Cubic CdAu2Sn from first principles

This crystal was derived from HgZn2Pb (F-43m; itself made from LiIn by substitution) by replacing Pb by Sn, then replacing Hg by Cd, then replacing Zn by Au.

We optimised the atoms and lattice with plane-wave PBEsol in GPAW, keeping the symmetry. For comparison we relaxed it with the machine-learned potential PET-OMat-S.

Computing times, on virtual CPUs of a shared server
Method | k-points | One run
PBEsol (GPAW) | 10×10×10 | 89 s on 2 CPUs
SCAN (VASP) | 10×10×10 | not given
PET-OMat-S | n/a | under 1 s on 1 CPU
One run is the wall time to compute the 4-atom cell from scratch, at fixed geometry with those k-points, plus any analysis of its bands, orbitals and charges, which differs between methods.

A machine-learned potential finds that this structure, once disturbed, distorts and gains at least 168 meV per atom. The density of states is a broadened average over interpolated bands, and can be 20% or more from the value at the Fermi level itself. The Fermi velocity is from interpolated bands, which at times puts it 10 to 20% too low.

The crystal is cubic (F-43m). Its primitive cell in fractional coordinates:
a, b, c = 4.834, 4.834, 4.834 Å; α, β, γ = 60°, 60°, 60°
Au 0.5 0.5 0.5
Au 0.25 0.25 0.25
Cd 0.75 0.75 0.75
Sn 0 0 0

Method | Formation energy (eV/atom) | Volume per atom (Å³) | Density of states at E_F (states/eV per atom) | Mean Fermi velocity (10⁵ m/s)
PBEsol | 0.009 | 19.97 | 0.36 | 11.4
PET-OMat-S | 0.002 | 21.20 | n/a | n/a

It has no band gap in PBEsol.

At 0 K, PET-OMat-S finds it unstable against strain.